Relaxed structures: Sb4SSe5

Biaxial strain was applied to Sb4SSe5 in the (001) plane. Positive strain is tensile. Indices refer to the conventional cell of the ordered crystal (C2/m). The atoms and the rest of the lattice relaxed, so that the only stress is the imposed one.

Sb4SSe5 (C2/m), -1.2% biaxial strain in the (001) plane, relaxed in r2SCAN (VASP):
{"group": "C2/m", "cell": {"a": 18.174, "b": 4.002, "c": 8.054, "beta": 101.37}, "sites": [["S", "2c", 0, 0, 0.5], ["Sb", "4i", 0.0141, 0.5, 0.758], ["Sb", "4i", 0.1718, 0, 0.5701], ["Se", "2a", 0, 0, 0], ["Se", "4i", 0.158, 0.5, 0.8235], ["Se", "4i", 0.1807, 0.5, 0.3199]]}

Sb4SSe5 (C2/m), -1.2% biaxial strain in the (001) plane, relaxed in PBEsol (VASP):
{"group": "C2/m", "cell": {"a": 17.422, "b": 3.953, "c": 8.039, "beta": 102.63}, "sites": [["S", "2c", 0, 0, 0.5], ["Sb", "4i", 0.0117, 0.5, 0.7592], ["Sb", "4i", 0.1718, 0, 0.5801], ["Se", "2a", 0, 0, 0], ["Se", "4i", 0.1649, 0.5, 0.8332], ["Se", "4i", 0.1701, 0.5, 0.3231]]}

Sb4SSe5 (C2/m), -2.4% biaxial strain in the (001) plane, relaxed in r2SCAN (VASP):
{"group": "C2/m", "cell": {"a": 17.952, "b": 3.953, "c": 8.14, "beta": 101.7}, "sites": [["S", "2c", 0, 0, 0.5], ["Sb", "4i", 0.0138, 0.5, 0.7591], ["Sb", "4i", 0.1719, 0, 0.5736], ["Se", "2a", 0, 0, 0], ["Se", "4i", 0.16, 0.5, 0.8264], ["Se", "4i", 0.1777, 0.5, 0.3227]]}

Sb4SSe5 (C2/m), -2.4% biaxial strain in the (001) plane, relaxed in PBEsol (VASP):
{"group": "C2/m", "cell": {"a": 17.211, "b": 3.905, "c": 8.148, "beta": 102.57}, "sites": [["S", "2c", 0, 0, 0.5], ["Sb", "4i", 0.0117, 0.5, 0.7602], ["Sb", "4i", 0.1714, 0, 0.5812], ["Se", "2a", 0, 0, 0], ["Se", "4i", 0.1671, 0.5, 0.8328], ["Se", "4i", 0.1683, 0.5, 0.3257]]}

Sb4SSe5 (C2/m), -3.6% biaxial strain in the (001) plane, relaxed in r2SCAN (VASP):
{"group": "C2/m", "cell": {"a": 17.731, "b": 3.904, "c": 8.231, "beta": 101.89}, "sites": [["S", "2c", 0, 0, 0.5], ["Sb", "4i", 0.0133, 0.5, 0.76], ["Sb", "4i", 0.1718, 0, 0.5763], ["Se", "2a", 0, 0, 0], ["Se", "4i", 0.1617, 0.5, 0.828], ["Se", "4i", 0.175, 0.5, 0.3253]]}

Sb4SSe5 (C2/m), -3.6% biaxial strain in the (001) plane, relaxed in PBEsol (VASP):
{"group": "C2/m", "cell": {"a": 17.0, "b": 3.857, "c": 8.293, "beta": 102.44}, "sites": [["S", "2c", 0, 0, 0.5], ["Sb", "4i", 0.0118, 0.5, 0.7614], ["Sb", "4i", 0.1707, 0, 0.5809], ["Se", "2a", 0, 0, 0], ["Se", "4i", 0.1673, 0.5, 0.3284], ["Se", "4i", 0.1697, 0.5, 0.8301]]}

Sb4SSe5 (C2/m), -3.6% biaxial strain in the (001) plane, other dimensions held, relaxed in r2SCAN (VASP):
{"group": "C2/m", "cell": {"a": 17.739, "b": 3.904, "c": 7.949, "beta": 100.4}, "sites": [["S", "2c", 0, 0, 0.5], ["Sb", "4i", 0.0116, 0.5, 0.7574], ["Sb", "4i", 0.172, 0, 0.5766], ["Se", "2a", 0, 0, 0], ["Se", "4i", 0.1593, 0.5, 0.8328], ["Se", "4i", 0.1776, 0.5, 0.3167]]}

Sb4SSe5 (C2/m), -3.6% biaxial strain in the (001) plane, other dimensions held, relaxed in PBEsol (VASP):
{"group": "C2/m", "cell": {"a": 17.0, "b": 3.857, "c": 7.932, "beta": 102.2}, "sites": [["S", "2c", 0, 0, 0.5], ["Sb", "4i", 0.0126, 0.5, 0.7597], ["Sb", "4i", 0.1724, 0, 0.5855], ["Se", "2a", 0, 0, 0], ["Se", "4i", 0.167, 0.5, 0.3198], ["Se", "4i", 0.17, 0.5, 0.8452]]}
